Relaxed structures: TiTaAlC

The Ti and Ta atoms of TiTaAlC were arranged in different patterns on the sites that they share. All patterns used one cell of 16 atoms with 8 of these sites, and the atoms and the lattice relaxed.

TiTaAlC (P-3m1), P-3m1 order with 0% unlike pairs, relaxed in PBEsol (GPAW):
{"group": "P-3m1", "cell": {"a": 3.055, "c": 13.773}, "sites": [["Al", "2d", "1/3", "2/3", 0.2456], ["C", "1a", 0, 0, 0], ["C", "1b", 0, 0, 0.5], ["Ta", "2d", "1/3", "2/3", 0.591], ["Ti", "2d", "1/3", "2/3", 0.9174]]}

TiTaAlC (P-6m2), relaxed in PBEsol (GPAW):
{"group": "P-6m2", "cell": {"a": 3.045, "c": 27.595}, "sites": [["Al", "1c", "1/3", "2/3", 0], ["Al", "1d", "1/3", "2/3", 0.5], ["Al", "2i", "2/3", "1/3", 0.2505], ["C", "2g", 0, 0, 0.1227], ["C", "2g", 0, 0, 0.3727], ["Ta", "2h", "1/3", "2/3", 0.1688], ["Ta", "2i", "2/3", "1/3", 0.4187], ["Ti", "2h", "1/3", "2/3", 0.3313], ["Ti", "2i", "2/3", "1/3", 0.0816]]}

TiTaAlC (P63mc), relaxed in PBEsol (GPAW):
{"group": "P6_3mc", "cell": {"a": 3.045, "c": 13.794}, "sites": [["Al", "2b", "1/3", "2/3", 0.2482], ["C", "2a", 0, 0, 0.0036], ["Ta", "2b", "1/3", "2/3", 0.9118], ["Ti", "2b", "1/3", "2/3", 0.5864]]}

TiTaAlC (P-3m1), P-3m1 order with 17% unlike pairs, relaxed in PBEsol (GPAW):
{"group": "P-3m1", "cell": {"a": 3.049, "c": 27.589}, "sites": [["Al", "2d", "1/3", "2/3", 0.3773], ["Al", "2d", "1/3", "2/3", 0.873], ["C", "1a", 0, 0, 0], ["C", "1b", 0, 0, 0.5], ["C", "2c", 0, 0, 0.2494], ["Ta", "2d", "1/3", "2/3", 0.0456], ["Ta", "2d", "1/3", "2/3", 0.7047], ["Ti", "2d", "1/3", "2/3", 0.2081], ["Ti", "2d", "1/3", "2/3", 0.5415]]}
